Computed properties of Ag3Bi2AsSe6 (P-3m1)

This crystal was derived from Ag3Bi2SbS6 (P3m1; itself made from AgBiS2 by substitution) by replacing S by Se, then replacing Sb by As.

We optimised the atoms and lattice with plane-wave r2SCAN in VASP, keeping the symmetry. For comparison we relaxed it with PBE (VASP) and the machine-learned potential PET-MAD-S 1.6.

Computing times, on virtual CPUs of a shared server
Method | k-points | One run
r2SCAN (VASP) | 8×8×2 | not given
r2SCAN (GPAW) | 8×8×2 | 12 min on 8 CPUs
PET-MAD-S 1.6 | n/a | under 1 s on 1 CPU
One run is the wall time to compute the 12-atom cell from scratch, at fixed geometry with those k-points, plus any analysis of its bands, orbitals and charges, which differs between methods.

A machine-learned potential finds that this structure, once disturbed, distorts and gains at least 25 meV per atom. The density of states is a broadened average over interpolated bands, and can be 20% or more from the value at the Fermi level itself. The orbitals' densities at the program's own Fermi level add up to more than the r2SCAN density of states. Two such values in three are over 10% too low, and some by half.

Method | Formation energy (eV/atom) | Volume per atom (Å³) | Bulk modulus (GPa) | Density of states within 0.4 eV of E_F (states/eV per atom)
r2SCAN | −0.227 | 23.65 | n/a | 0.06
PBE | −0.190 | 24.07 | n/a | 0.10
PET-MAD-S 1.6 | −0.231 | 23.73 | 60 | n/a

It has no band gap in r2SCAN.

At 0 K, PET-MAD-S 1.6 finds it unstable, with imaginary vibration at the zone centre (down to 104i cm⁻¹).

{"space_group": "P-3m1 (No. 164)", "abc_angstrom": [4.08, 4.08, 19.685], "angles": [90, 90, 120], "sites": [["Se", "2d", 0.3333, 0.6667, 0.4179], ["Se", "2c", 0, 0, 0.238], ["Se", "2d", 0.6667, 0.3333, 0.0746], ["Ag", "1b", 0, 0, 0.5], ["Ag", "2d", 0.3333, 0.6667, 0.1543], ["As", "1a", 0, 0, 0], ["Bi", "2d", 0.6667, 0.3333, 0.3278]]}